Relaxed structures from a DFT study of Mg on Y's site in Y3Al5O12 (Ia-3d)

They can include metastable forms and reference structures, such as a clean host or a free molecule. Learned potentials proposed many of the starting structures, and made any amorphous part.

A periodic cell (Al20MgO48Y11, charge +1), relaxed in HSE06:
80
Lattice="6.0052 6.0052 -6.0052 6.0052 6.0052 6.0052 6.0052 -6.0052 -6.0052" pbc="T T T"
O 11.684 0.615 -10.252
Al 9.038 -2.967 -9.013
Al 10.588 -0.013 -9.02
Al 14.98 2.987 -9.011
O 13.208 2.415 -8.615
O 9.415 1.2 -8.428
Al 11.99 3.001 -7.499
O 8.44 3.326 -7.207
O 7.796 -0.357 -6.621
O 11.422 1.762 -6.382
O 12.57 4.216 -6.354
O 6.694 -4.305 -6.347
Y 14.953 4.516 -6.052
Al 8.999 -1.487 -5.995
Y 9.032 1.46 -6.037
Al 9.106 4.359 -5.965
Al 11.981 6.003 -5.973
O 6.575 1.805 -5.684
O 10.233 -0.373 -5.405
O 13.763 6.388 -5.411
O 7.697 5.03 -5.007
O 8.389 -2.621 -4.794
O 14.454 2.656 -4.794
O 9.764 3.267 -4.776
Al 5.907 3.048 -4.652
Y 6.007 -3.047 -4.482
Y 12.072 2.958 -4.494
O 6.38 -0.576 -4.218
O 12.389 0.595 -4.199
O 11.62 5.412 -4.207
O 7.314 4.013 -3.984
O 8.613 1.276 -3.581
O 15.405 4.803 -3.598
O 9.261 7.182 -3.637
O 13.222 8.395 -3.362
O 4.911 2.486 -3.349
Y 4.504 -0.025 -3.031
Al 7.488 0.031 -2.988
Y 10.509 -0.01 -3.016
Al 9.187 3.008 -2.992
Al 10.431 5.995 -3.018
Y 13.513 6.003 -3.007
Mg 7.505 6.29 -2.72
O 4.787 -2.386 -2.64
O 10.868 2.362 -2.587
O 13.262 3.599 -2.622
O 8.63 -1.193 -2.41
O 2.691 1.241 -2.42
O 9.335 4.763 -2.389
O 6.319 0.585 -1.764
O 5.752 5.373 -1.827
O 11.605 6.588 -1.806
Al 12.089 2.968 -1.467
Y 11.988 8.979 -1.544
Y 5.978 3.026 -1.444
O 8.32 2.664 -1.304
O 3.628 3.372 -1.185
O 9.597 8.633 -1.243
O 10.151 0.418 -0.644
O 7.811 6.4 -0.589
O 4.099 -0.343 -0.52
O 11.449 4.173 -0.351
Al 11.833 0.013 0.002
Al 8.931 1.537 -0.038
Y 3.029 1.562 0.021
Y 9.008 4.529 -0.046
Al 6.039 6.004 -0.018
Al 12.007 5.994 -0.011
Al 9.029 7.517 -0.004
O 11.253 10.239 0.26
O 5.381 1.82 0.367
O 6.626 4.215 0.379
O 10.228 6.37 0.615
O 9.57 2.654 1.168
Al 6.015 3.015 1.514
O 8.634 4.792 2.424
O 4.781 3.605 2.628
Al 9.013 2.994 2.988
Al 7.527 6.023 3.031
O 6.4 5.43 4.274

A periodic cell (Al20MgO48Y11, atomic moments summing to 0.9 μB), relaxed in HSE06:
80
Lattice="6.0052 6.0052 -6.0052 6.0052 6.0052 6.0052 6.0052 -6.0052 -6.0052" pbc="T T T"
Al 11.99 -0.001 -11.977
O 11.753 0.618 -10.203
Al 10.598 -0.01 -9.021
Al 15 2.997 -9.006
O 13.226 2.433 -8.603
O 9.416 1.191 -8.425
Al 12.003 3.019 -7.494
O 8.431 3.326 -7.232
O 7.802 -0.37 -6.622
O 6.629 -4.225 -6.374
O 11.408 1.791 -6.37
O 12.609 4.222 -6.353
Al 9.011 -1.508 -6.01
Y 9.023 1.481 -6.02
Al 9.061 4.451 -6.036
Y 15.009 4.509 -6.008
O 6.594 1.777 -5.683
O 7.766 5.54 -5.526
O 10.233 -0.374 -5.42
O 13.799 6.371 -5.394
O 8.398 -2.633 -4.795
O 14.427 2.654 -4.786
O 9.658 3.355 -4.801
Al 5.961 2.971 -4.56
Y 6.021 -3.031 -4.49
Y 12.027 3.001 -4.501
O 6.38 -0.596 -4.219
O 12.373 0.606 -4.204
O 11.617 5.408 -4.211
O 8.655 1.215 -3.611
O 15.418 4.798 -3.6
O 9.267 7.189 -3.607
O 7.259 3.48 -3.468
O 4.806 2.397 -3.367
O 13.227 8.392 -3.373
Al 3.018 -3.017 -3.016
Y 4.51 -0.007 -3.009
Al 7.508 0.004 -3.002
Y 10.515 0.003 -3
Al 3.016 3.01 -2.997
Al 9.044 3.033 -3.004
Al 10.431 5.992 -3.013
Y 13.516 6.003 -3.006
Mg 7.505 6.332 -2.687
O 4.797 -2.391 -2.637
O 10.809 2.414 -2.628
O 13.235 3.614 -2.638
O 8.658 -1.199 -2.397
O 2.645 1.214 -2.402
O 9.285 4.803 -2.384
O 6.372 0.602 -1.789
O 5.755 5.401 -1.818
O 11.612 6.588 -1.812
Y 6.022 3.034 -1.506
Al 12.032 3.004 -1.494
Y 12.008 8.997 -1.522
O 8.395 2.631 -1.223
O 3.62 3.356 -1.205
O 9.623 8.645 -1.212
O 4.214 -0.365 -0.605
O 10.224 0.375 -0.584
O 7.803 6.41 -0.574
O 11.413 4.206 -0.361
Al 6.003 0.006 0.007
Y 2.994 1.49 0.031
Al 8.999 1.508 0.002
Y 9.001 4.516 -0.031
Al 6.028 6.007 -0.007
Al 12.006 5.992 -0.015
Al 9.027 7.52 0.013
O 5.397 1.797 0.355
O 6.625 4.214 0.37
O 11.373 10.213 0.352
O 10.227 6.37 0.61
O 9.616 2.643 1.203
Al 6.013 2.998 1.494
O 8.644 4.79 2.407
O 4.79 3.586 2.628
Al 7.514 6.006 3.006
O 6.365 5.397 4.214

A periodic cell (Al20MgO48Y11, charge -1), relaxed in HSE06:
80
Lattice="6.0052 6.0052 -6.0052 6.0052 6.0052 6.0052 6.0052 -6.0052 -6.0052" pbc="T T T"
O 11.731 0.609 -10.204
Al 10.584 -0.001 -9.012
O 13.22 2.462 -8.627
O 9.402 1.199 -8.419
Al 12.009 3.015 -7.501
O 8.411 3.346 -7.227
O 7.798 -0.366 -6.62
O 6.617 -4.21 -6.382
O 11.401 1.799 -6.37
O 12.61 4.221 -6.353
Al 9.012 -1.507 -6.017
Y 9.019 1.495 -6.012
Al 9.012 4.493 -6.02
Y 15.024 4.509 -6.004
Al 6.034 5.997 -5.979
O 6.605 1.783 -5.663
O 7.802 5.62 -5.468
O 10.231 -0.371 -5.426
O 13.803 6.37 -5.395
O 8.401 -2.628 -4.8
O 14.415 2.655 -4.791
O 9.621 3.362 -4.805
Y 6.022 -3.04 -4.486
Al 6.005 2.991 -4.516
Y 12.002 3.005 -4.503
O 6.376 -0.596 -4.218
O 12.364 0.612 -4.21
O 11.62 5.414 -4.205
O 8.658 1.202 -3.62
O 15.407 4.803 -3.598
O 9.29 7.199 -3.613
O 4.789 2.392 -3.376
O 7.214 3.546 -3.388
O 13.223 8.395 -3.37
Al 3.012 -3.008 -3.011
Y 4.506 -0.001 -3.004
Al 7.514 0 -3.005
Y 10.509 -0.001 -3.006
Al 3.011 3.005 -3.001
Al 8.981 3.029 -3.012
Mg 7.51 6.007 -2.991
Al 10.436 6.005 -3.006
Y 13.515 6.005 -3.006
Al 8.983 8.981 -2.998
O 4.789 -2.393 -2.635
O 10.791 2.419 -2.636
O 13.223 3.615 -2.642
O 8.659 -1.202 -2.391
O 2.634 1.211 -2.411
O 9.293 4.809 -2.395
O 6.376 0.596 -1.793
O 5.721 5.393 -1.811
O 11.62 6.595 -1.805
Y 6.022 3.036 -1.523
Al 12.01 3.01 -1.5
Y 12.002 9.003 -1.509
O 8.401 2.626 -1.21
O 3.609 3.36 -1.216
O 9.621 8.647 -1.206
O 4.222 -0.371 -0.613
O 10.233 0.37 -0.584
O 7.801 6.388 -0.555
O 11.407 4.214 -0.362
Al 5.999 0.004 0.002
Y 2.988 1.48 0.033
Al 9.012 1.504 0.005
Y 8.994 4.521 -0.039
Al 6.032 6.012 -0.031
Al 12.004 5.999 -0.007
Al 9.01 7.514 0.006
O 5.401 1.79 0.357
O 6.617 4.209 0.372
O 11.4 10.21 0.357
O 10.224 6.374 0.607
O 9.615 2.643 1.209
Al 6.005 2.994 1.495
O 8.639 4.792 2.403
O 4.786 3.584 2.63
Al 7.502 6.004 2.999
O 6.356 5.391 4.201

A periodic cell (Al20MgO48Y11, atomic moments summing to 0.9 μB), relaxed in HSE06:
80
Lattice="6.0052 6.0052 -6.0052 6.0052 6.0052 6.0052 6.0052 -6.0052 -6.0052" pbc="T T T"
O 11.813 0.527 -10.117
Al 10.509 0.028 -9.076
Al 14.984 2.979 -9.006
O 13.225 2.556 -8.634
O 9.384 1.212 -8.435
Al 12.007 3.024 -7.495
O 8.406 3.349 -7.235
O 7.8 -0.351 -6.621
O 11.408 1.8 -6.357
O 6.607 -4.225 -6.345
O 12.605 4.227 -6.34
Al 9.013 -1.49 -6.02
Y 9.007 1.511 -6.009
Al 9.039 4.486 -6.047
Y 15.005 4.499 -6.02
Al 6.037 5.981 -5.991
Al 12.006 6 -5.993
O 6.607 1.792 -5.644
O 7.823 5.604 -5.463
O 10.237 -0.356 -5.428
O 13.798 6.374 -5.396
O 8.416 -2.621 -4.817
O 14.409 2.644 -4.794
O 9.617 3.371 -4.803
Y 6.043 -3 -4.467
Al 6.003 3.006 -4.509
Y 12.006 3.023 -4.485
O 6.376 -0.594 -4.218
O 12.365 0.625 -4.167
O 11.623 5.411 -4.199
O 8.644 1.226 -3.619
O 15.388 4.801 -3.626
O 9.287 7.185 -3.643
O 4.804 2.389 -3.367
O 7.202 3.641 -3.377
Mg 7.684 5.796 -3.396
O 13.218 8.402 -3.373
Y 4.506 -0.009 -3.017
Al 7.516 0.003 -3.008
Y 10.508 0.02 -2.962
Al 3.016 3.003 -3.013
Al 9.005 3.027 -3.01
Al 10.453 6.021 -3
Y 13.49 6.009 -3.002
O 4.774 -2.388 -2.626
O 10.796 2.412 -2.62
O 13.236 3.604 -2.62
O 8.675 -1.173 -2.385
O 2.646 1.221 -2.384
O 9.315 4.805 -2.424
O 6.38 0.603 -1.792
O 11.621 6.614 -1.798
O 5.501 5.351 -1.706
Y 6.06 2.923 -1.507
Al 12.016 3.001 -1.481
Y 11.995 8.998 -1.505
O 8.403 2.62 -1.217
O 3.653 3.402 -1.229
O 9.609 8.638 -1.217
O 4.23 -0.365 -0.622
O 10.243 0.37 -0.542
O 7.749 6.363 -0.541
O 11.411 4.221 -0.363
Y 3.007 1.496 0.018
Al 9.009 1.504 0.013
Y 8.992 4.52 -0.048
Al 11.999 6.007 -0.006
Al 8.981 7.505 -0.017
Al 6.043 6.042 0.084
O 5.397 1.78 0.37
O 6.592 4.206 0.356
O 11.402 10.215 0.359
O 10.206 6.373 0.591
O 9.628 2.635 1.214
Al 5.995 3.001 1.5
O 8.633 4.802 2.396
O 4.779 3.591 2.634
Al 9.006 3.011 2.988
Al 7.513 6.011 3.024
O 6.366 5.396 4.218

A periodic cell (Al20MgO48Y11, charge +3, atomic moments summing to 1.7 μB), relaxed in HSE06:
80
Lattice="6.0052 6.0052 -6.0052 6.0052 6.0052 6.0052 6.0052 -6.0052 -6.0052" pbc="T T T"
O 11.758 0.56 -10.2
Al 8.994 -2.98 -8.961
Al 10.582 -0.08 -9.028
Al 9.045 2.935 -9.024
O 13.169 2.487 -8.609
O 9.437 1.158 -8.432
Al 11.955 3.036 -7.479
O 8.463 3.303 -7.257
O 7.798 -0.405 -6.634
O 11.427 1.771 -6.361
O 6.583 -4.2 -6.336
O 12.575 4.222 -6.337
Y 9.023 1.443 -6.052
Al 9.086 4.4 -6.052
Y 14.956 4.51 -6.056
Al 9.009 -1.519 -5.995
Al 12.008 6.011 -5.985
Al 17.886 6.019 -5.961
O 6.677 1.757 -5.692
O 7.659 5.466 -5.719
O 10.237 -0.397 -5.406
O 13.784 6.391 -5.41
Al 5.293 2.45 -4.89
O 8.384 -2.633 -4.786
O 14.418 2.648 -4.791
O 9.558 3.324 -4.74
Y 6.004 -2.987 -4.488
Y 12.084 2.967 -4.498
O 6.324 -0.603 -4.227
O 12.392 0.559 -4.223
O 11.608 5.42 -4.213
O 8.633 1.168 -3.607
O 15.386 4.766 -3.6
O 9.158 7.15 -3.631
O 13.26 8.388 -3.385
O 4.835 2.403 -3.247
Al 10.52 6.216 -3.107
Al 8.958 -2.99 -3.008
Y 10.521 -0.102 -3.045
Al 7.475 -0.031 -3.007
Al 9.21 2.738 -2.989
O 8.182 4.638 -3.013
Y 13.542 5.986 -3.024
Y 4.509 -0.03 -2.897
Mg 7.294 6.522 -2.705
O 4.763 -2.381 -2.633
O 10.888 2.32 -2.627
O 13.224 3.614 -2.622
O 9.421 4.72 -2.508
O 8.638 -1.211 -2.418
O 2.641 1.221 -2.379
O 6.382 0.604 -1.768
O 5.74 5.345 -1.815
O 11.613 6.634 -1.818
Al 12.03 3.025 -1.471
Y 12.109 9.032 -1.533
Y 5.959 2.998 -1.447
O 8.427 2.678 -1.292
O 9.546 8.628 -1.276
O 3.612 3.345 -1.181
O 4.196 -0.366 -0.567
O 10.197 0.356 -0.615
O 7.837 6.323 -0.635
O 11.302 4.274 -0.404
Al 8.92 7.55 -0.065
Y 2.937 1.511 -0.004
Al 8.985 1.503 -0.029
Al 6.012 5.97 -0.014
Al 12.057 5.99 -0.049
Y 8.954 4.502 0.14
O 11.226 10.051 0.334
O 5.365 1.797 0.381
O 6.644 4.185 0.38
O 10.34 6.754 0.668
O 9.614 2.621 1.186
Al 6.023 2.984 1.512
O 8.668 4.813 2.368
O 4.807 3.574 2.648
Al 7.532 6.023 3
O 6.432 5.385 4.27

A periodic cell (Al20MgO48Y11, charge +2, atomic moments summing to 0.9 μB), relaxed in HSE06:
80
Lattice="6.0052 6.0052 -6.0052 6.0052 6.0052 6.0052 6.0052 -6.0052 -6.0052" pbc="T T T"
O 11.743 0.542 -10.201
Al 8.988 -2.977 -8.959
Al 10.561 -0.063 -9.019
Al 9.041 2.962 -9.033
O 13.184 2.435 -8.615
O 9.415 1.18 -8.436
Al 11.978 3.018 -7.49
O 8.461 3.331 -7.251
O 7.806 -0.398 -6.638
O 11.43 1.769 -6.37
O 12.586 4.216 -6.351
O 6.586 -4.221 -6.339
Y 9.028 1.458 -6.053
Y 14.947 4.51 -6.059
Al 9.01 -1.516 -5.993
Al 9.117 4.403 -6.032
Al 17.892 5.99 -5.963
O 6.677 1.763 -5.716
O 7.687 5.453 -5.646
O 10.218 -0.379 -5.383
O 13.786 6.382 -5.399
Al 5.297 2.45 -4.898
O 8.38 -2.638 -4.79
O 14.427 2.655 -4.79
O 9.669 3.308 -4.782
Y 6.012 -3.011 -4.486
Y 12.052 2.974 -4.499
O 6.336 -0.585 -4.232
O 12.381 0.576 -4.212
O 11.615 5.421 -4.229
O 8.61 1.242 -3.598
O 15.373 4.774 -3.6
O 9.198 7.146 -3.638
O 13.252 8.404 -3.395
O 4.838 2.415 -3.254
Al 10.471 6.093 -3.078
Al 8.97 -3.011 -3.018
Y 10.506 -0.05 -3.029
Al 7.484 0.002 -3.016
Al 9.17 2.874 -2.992
O 8.123 4.531 -3.023
Y 13.522 5.996 -3.028
Y 4.511 -0.034 -2.907
Mg 7.335 6.402 -2.718
O 4.78 -2.384 -2.635
O 10.854 2.336 -2.612
O 13.214 3.609 -2.623
O 8.635 -1.2 -2.434
O 2.643 1.217 -2.386
O 9.437 4.724 -2.366
O 6.381 0.597 -1.773
O 5.68 5.371 -1.783
O 11.605 6.601 -1.826
Y 12.096 9.043 -1.554
Y 6.011 3.035 -1.479
Al 12.024 3.01 -1.47
O 9.549 8.637 -1.271
O 8.409 2.645 -1.244
O 3.606 3.349 -1.183
O 4.2 -0.359 -0.581
O 10.197 0.347 -0.601
O 7.822 6.335 -0.612
O 11.338 4.256 -0.378
Al 12.063 5.987 -0.056
Al 8.92 7.55 -0.062
Al 6.007 0.012 0.013
Y 2.962 1.508 0.006
Al 8.991 1.496 -0.007
Y 8.961 4.484 0.05
Al 6.002 5.981 -0.008
O 5.382 1.809 0.345
O 11.23 10.056 0.331
O 6.635 4.201 0.374
O 10.349 6.766 0.665
O 9.626 2.626 1.189
Al 6.011 2.99 1.493
O 8.673 4.815 2.359
O 4.801 3.58 2.637
Al 7.526 6.012 3.001
O 6.407 5.39 4.259

A periodic cell (Al20MgO48Y11, charge +1), relaxed in DD-RSH-CAM:
80
Lattice="6.0052 6.0052 -6.0052 6.0052 6.0052 6.0052 6.0052 -6.0052 -6.0052" pbc="T T T"
O 11.672 0.609 -10.261
Al 9.039 -2.966 -9.014
Al 10.585 -0.012 -9.024
Al 14.978 2.985 -9.011
O 13.202 2.42 -8.622
O 9.409 1.196 -8.439
Al 11.99 3.001 -7.5
O 8.459 3.317 -7.199
O 7.803 -0.35 -6.606
O 11.437 1.764 -6.381
O 6.684 -4.297 -6.343
O 12.558 4.21 -6.349
Y 14.951 4.513 -6.056
Al 9 -1.487 -5.993
Y 9.039 1.459 -6.04
Al 11.98 6.001 -5.972
Al 9.102 4.352 -5.95
O 6.556 1.812 -5.692
O 10.233 -0.37 -5.415
O 13.763 6.384 -5.426
O 7.702 5.008 -5.003
O 8.399 -2.625 -4.795
O 14.467 2.66 -4.8
O 9.761 3.254 -4.772
Al 5.911 3.062 -4.659
Y 6.006 -3.052 -4.487
Y 12.074 2.953 -4.496
O 6.373 -0.559 -4.215
O 12.388 0.587 -4.198
O 11.626 5.428 -4.205
O 7.308 4.017 -4.006
O 8.62 1.269 -3.564
O 15.398 4.805 -3.583
O 9.254 7.173 -3.616
O 4.92 2.508 -3.351
O 13.216 8.41 -3.355
Y 4.504 -0.028 -3.035
Al 7.486 0.031 -2.986
Y 10.509 -0.014 -3.021
Al 9.204 2.998 -2.982
Al 10.434 5.991 -3.017
Y 13.513 6.002 -3.007
Mg 7.506 6.317 -2.694
O 4.794 -2.397 -2.649
O 10.879 2.365 -2.589
O 13.262 3.585 -2.627
O 8.631 -1.192 -2.417
O 2.698 1.239 -2.433
O 9.348 4.753 -2.395
O 6.311 0.572 -1.766
O 5.76 5.395 -1.837
O 11.611 6.576 -1.81
Al 12.091 2.97 -1.468
Y 11.98 8.975 -1.543
Y 5.974 3.029 -1.443
O 8.33 2.668 -1.296
O 3.62 3.367 -1.179
O 9.582 8.634 -1.242
O 10.141 0.416 -0.64
O 7.817 6.394 -0.586
O 4.089 -0.346 -0.497
O 11.466 4.168 -0.341
Y 9.009 4.525 -0.052
Al 11.817 0.022 -0.007
Al 8.929 1.537 -0.035
Y 3.033 1.564 0.025
Al 6.041 6.005 -0.02
Al 12.007 5.997 -0.009
Al 9.029 7.516 -0.004
O 11.256 10.244 0.247
O 5.389 1.826 0.363
O 6.616 4.214 0.374
O 10.221 6.361 0.602
O 9.553 2.664 1.163
Al 6.014 3.018 1.514
O 8.64 4.795 2.441
O 4.782 3.595 2.632
Al 9.012 2.996 2.992
Al 7.528 6.025 3.03
O 6.392 5.446 4.267

A periodic cell (Al20MgO48Y11, atomic moments summing to 0.8 μB), relaxed in DD-RSH-CAM:
80
Lattice="6.0052 6.0052 -6.0052 6.0052 6.0052 6.0052 6.0052 -6.0052 -6.0052" pbc="T T T"
O 11.743 0.635 -10.199
Al 9.007 -2.998 -8.992
Al 10.603 -0.01 -9.026
Al 9.021 2.99 -9.017
O 13.224 2.463 -8.603
O 9.415 1.187 -8.431
Al 11.998 3.031 -7.495
O 8.439 3.326 -7.225
O 7.802 -0.366 -6.607
O 6.626 -4.204 -6.376
O 11.423 1.791 -6.382
O 12.607 4.22 -6.351
Al 9.007 -1.511 -6.009
Y 9.036 1.488 -6.036
Al 9.031 4.482 -6.024
Y 15.018 4.523 -6.003
Al 6.047 6.006 -5.969
Al 12.004 6.005 -5.993
O 6.565 1.768 -5.694
O 7.798 5.595 -5.545
O 10.232 -0.37 -5.442
O 13.805 6.372 -5.404
O 8.407 -2.632 -4.792
O 14.439 2.662 -4.789
O 9.647 3.35 -4.806
Al 5.873 2.915 -4.595
Y 6.015 -3.037 -4.496
Y 12.036 2.999 -4.512
O 6.366 -0.572 -4.209
O 12.373 0.596 -4.219
O 11.62 5.419 -4.206
O 8.633 1.247 -3.594
O 15.418 4.798 -3.589
O 9.279 7.212 -3.561
O 7.265 3.316 -3.48
O 13.223 8.402 -3.363
O 4.792 2.399 -3.348
Al 9.002 -2.998 -3
Y 4.494 -0.026 -2.986
Al 7.503 0.014 -3
Y 10.522 -0.008 -3.001
Al 9.13 3.017 -2.981
Al 10.426 5.989 -3.012
Y 13.515 6.002 -3.001
Mg 7.509 6.409 -2.686
O 4.796 -2.4 -2.644
O 10.84 2.413 -2.634
O 13.236 3.612 -2.645
O 8.661 -1.182 -2.415
O 2.636 1.208 -2.42
O 9.271 4.786 -2.419
O 6.369 0.606 -1.787
O 5.78 5.378 -1.848
O 11.612 6.567 -1.815
Y 5.975 2.996 -1.458
Al 12.045 3.013 -1.493
Y 12.017 9.016 -1.529
O 8.426 2.636 -1.221
O 3.608 3.349 -1.199
O 9.617 8.668 -1.2
O 4.232 -0.368 -0.599
O 10.233 0.37 -0.571
O 7.804 6.415 -0.579
O 11.418 4.203 -0.36
Al 9.013 1.507 0.005
Y 8.995 4.519 -0.037
Al 6.031 6.005 -0.019
Al 11.997 5.985 -0.02
Al 9.021 7.527 0.008
Y 2.964 1.459 0.051
O 5.412 1.798 0.368
O 6.613 4.208 0.366
O 11.399 10.212 0.367
O 10.215 6.373 0.599
O 9.598 2.654 1.204
Al 6.015 2.999 1.503
O 8.639 4.789 2.415
O 4.796 3.587 2.631
Al 7.504 6.001 3.003
O 6.339 5.395 4.186

A periodic cell (Al20MgO48Y11, charge -1), relaxed in DD-RSH-CAM:
80
Lattice="6.0052 6.0052 -6.0052 6.0052 6.0052 6.0052 6.0052 -6.0052 -6.0052" pbc="T T T"
O 11.736 0.596 -10.205
Al 10.591 -0.002 -9.011
O 13.218 2.487 -8.63
O 9.401 1.196 -8.433
Al 12.009 3.016 -7.5
O 8.425 3.34 -7.225
O 7.8 -0.36 -6.612
O 6.606 -4.208 -6.382
O 11.411 1.806 -6.363
O 12.597 4.219 -6.348
Al 9.01 -1.503 -6.016
Y 9.018 1.493 -6.014
Al 9.012 4.494 -6.024
Y 15.027 4.507 -6.002
Al 6.035 5.995 -5.981
O 6.591 1.785 -5.669
O 7.803 5.623 -5.495
O 10.228 -0.365 -5.438
O 13.806 6.364 -5.406
O 8.412 -2.629 -4.803
O 14.428 2.661 -4.792
O 9.611 3.357 -4.813
Y 6.027 -3.05 -4.488
Al 6.004 2.988 -4.514
Y 12.003 3.008 -4.497
O 6.37 -0.586 -4.214
O 12.36 0.605 -4.204
O 11.618 5.425 -4.205
O 8.664 1.195 -3.61
O 15.407 4.807 -3.586
O 9.286 7.199 -3.6
O 4.792 2.4 -3.37
O 7.213 3.518 -3.385
O 13.221 8.403 -3.366
Al 3.012 -3.008 -3.012
Y 4.503 -0.001 -3.007
Al 7.513 0 -3.007
Y 10.514 -0.001 -3.006
Al 3.013 3.005 -3
Al 8.982 3.029 -3.016
Mg 7.509 6.009 -2.99
Al 10.431 6.004 -3.005
Y 13.51 6.003 -3.006
Al 8.981 8.981 -2.997
O 4.792 -2.404 -2.641
O 10.795 2.431 -2.64
O 13.222 3.605 -2.645
O 8.664 -1.195 -2.401
O 2.639 1.208 -2.42
O 9.287 4.808 -2.408
O 6.371 0.585 -1.798
O 5.728 5.408 -1.808
O 11.619 6.585 -1.807
Y 6.024 3.048 -1.526
Al 12.011 3.01 -1.501
Y 12.001 9.003 -1.511
O 8.411 2.628 -1.209
O 3.595 3.358 -1.211
O 9.61 8.651 -1.2
O 4.22 -0.366 -0.605
O 10.226 0.364 -0.571
O 7.803 6.386 -0.528
O 11.419 4.21 -0.357
Al 5.998 0.006 0.001
Y 2.984 1.479 0.044
Al 9.011 1.504 0.005
Y 8.991 4.524 -0.048
Al 6.035 6.014 -0.029
Al 12.004 5.998 -0.007
Al 9.012 7.514 0.01
O 5.414 1.794 0.352
O 6.606 4.206 0.37
O 11.412 10.204 0.354
O 10.224 6.37 0.597
O 9.602 2.647 1.206
Al 6.006 2.994 1.496
O 8.644 4.795 2.414
O 4.788 3.571 2.634
Al 7.503 6.004 2.999
O 6.353 5.4 4.195

A periodic cell (Al20MgO48Y11, atomic moments summing to 0.8 μB), relaxed in DD-RSH-CAM:
80
Lattice="6.0052 6.0052 -6.0052 6.0052 6.0052 6.0052 6.0052 -6.0052 -6.0052" pbc="T T T"
O 11.823 0.511 -10.131
Al 10.508 0.039 -9.11
Al 14.98 2.977 -9.004
O 13.223 2.588 -8.639
O 9.384 1.206 -8.461
Al 12.009 3.025 -7.492
O 8.423 3.339 -7.234
O 7.81 -0.346 -6.609
O 6.598 -4.218 -6.349
O 11.43 1.804 -6.346
O 12.592 4.229 -6.335
Al 9.045 4.485 -6.059
Al 9.02 -1.49 -6.017
Y 9.016 1.508 -6.003
Y 15.001 4.501 -6.021
Al 6.035 5.984 -6
Al 12.006 5.999 -5.989
O 6.598 1.794 -5.651
O 7.828 5.606 -5.491
O 10.24 -0.351 -5.434
O 13.8 6.372 -5.406
O 8.425 -2.626 -4.82
O 14.423 2.655 -4.788
O 9.606 3.374 -4.809
Y 6.05 -2.996 -4.472
Al 6.003 3.003 -4.51
Y 12.003 3.028 -4.484
O 6.374 -0.586 -4.212
O 12.352 0.613 -4.154
O 11.625 5.421 -4.193
O 8.647 1.225 -3.605
O 15.386 4.81 -3.62
O 9.277 7.176 -3.643
Mg 7.704 5.755 -3.472
O 4.807 2.402 -3.361
O 7.2 3.624 -3.377
O 13.21 8.413 -3.366
Y 4.505 -0.01 -3.018
Al 7.516 0.003 -3.007
Y 10.5 0.024 -2.954
Al 3.015 3.006 -3.006
Al 9.002 3.026 -3.012
Al 10.45 6.021 -3
Y 13.489 6.01 -2.999
O 4.778 -2.402 -2.632
O 10.794 2.427 -2.621
O 13.228 3.6 -2.626
O 8.68 -1.165 -2.389
O 2.647 1.215 -2.401
O 9.305 4.808 -2.442
O 6.377 0.6 -1.795
O 11.621 6.603 -1.801
O 5.494 5.359 -1.717
Y 6.059 2.915 -1.504
Al 12.015 3.006 -1.482
Y 11.992 8.995 -1.505
O 8.407 2.628 -1.212
O 3.633 3.391 -1.224
O 9.59 8.632 -1.209
O 4.232 -0.361 -0.615
O 10.237 0.37 -0.534
O 7.758 6.357 -0.471
O 11.426 4.222 -0.358
Y 3.011 1.505 0.004
Al 9.007 1.507 0.014
Y 8.99 4.527 -0.043
Al 12.004 6.007 -0.003
Al 8.987 7.503 0.007
Al 6.051 6.045 0.112
O 5.408 1.78 0.366
O 6.579 4.199 0.359
O 11.414 10.211 0.356
O 10.214 6.367 0.587
O 9.612 2.643 1.209
Al 5.99 2.997 1.504
O 8.633 4.804 2.416
O 4.777 3.572 2.644
Al 9.005 3.009 2.986
Al 7.508 6.01 3.03
O 6.357 5.404 4.217

A periodic cell (Al20MgO48Y11, charge +3, atomic moments summing to 1.7 μB), relaxed in DD-RSH-CAM:
80
Lattice="6.0052 6.0052 -6.0052 6.0052 6.0052 6.0052 6.0052 -6.0052 -6.0052" pbc="T T T"
O 11.756 0.539 -10.215
Al 8.989 -2.983 -8.964
Al 10.578 -0.075 -9.036
Al 9.044 2.936 -9.02
O 13.152 2.49 -8.625
O 9.432 1.163 -8.441
Al 11.953 3.038 -7.483
O 8.476 3.312 -7.244
O 7.804 -0.406 -6.625
O 11.431 1.776 -6.366
O 6.585 -4.2 -6.336
O 12.561 4.218 -6.336
Y 9.015 1.437 -6.05
Y 14.957 4.508 -6.062
Al 9.008 -1.521 -5.995
Al 9.124 4.383 -6.042
Al 12.013 6.011 -5.983
O 6.666 1.749 -5.706
O 7.676 5.452 -5.685
O 10.233 -0.397 -5.419
O 13.786 6.388 -5.42
Al 5.287 2.431 -4.895
O 8.39 -2.638 -4.789
O 14.419 2.653 -4.797
O 9.556 3.314 -4.727
Y 5.996 -2.979 -4.493
Y 12.096 2.95 -4.499
O 6.321 -0.586 -4.221
O 12.392 0.552 -4.229
O 11.619 5.447 -4.215
O 8.643 1.164 -3.591
O 15.384 4.762 -3.582
O 9.167 7.15 -3.627
O 13.261 8.404 -3.383
O 4.828 2.401 -3.255
Y 10.53 -0.127 -3.055
Al 10.529 6.221 -3.106
Al 8.951 -2.991 -3.008
Al 7.476 -0.027 -3.004
Al 9.231 2.72 -2.975
O 8.226 4.658 -2.982
Y 13.55 5.985 -3.026
Y 4.499 -0.028 -2.895
Mg 7.286 6.538 -2.685
O 4.762 -2.385 -2.635
O 10.902 2.322 -2.628
O 13.226 3.604 -2.624
O 9.449 4.73 -2.5
O 8.635 -1.212 -2.43
O 2.634 1.214 -2.378
O 6.372 0.591 -1.769
O 5.734 5.371 -1.816
O 11.626 6.627 -1.825
Al 12.036 3.024 -1.473
Y 12.113 9.049 -1.533
Y 5.937 3 -1.446
O 8.445 2.681 -1.291
O 9.503 8.631 -1.282
O 3.606 3.34 -1.179
O 4.189 -0.36 -0.557
O 10.189 0.357 -0.603
O 7.835 6.324 -0.623
O 11.328 4.267 -0.396
Al 12.064 5.988 -0.057
Al 8.915 7.553 -0.067
Al 11.871 0.038 0.016
Y 2.953 1.525 0.001
Al 8.983 1.503 -0.026
Al 6.007 5.973 -0.016
Y 8.941 4.496 0.147
O 11.205 10.017 0.316
O 5.378 1.804 0.373
O 6.634 4.181 0.374
O 10.341 6.774 0.655
O 9.597 2.626 1.187
Al 6.024 2.984 1.512
O 8.664 4.821 2.376
O 4.806 3.554 2.648
Al 7.517 6.019 3.01
O 6.396 5.398 4.255
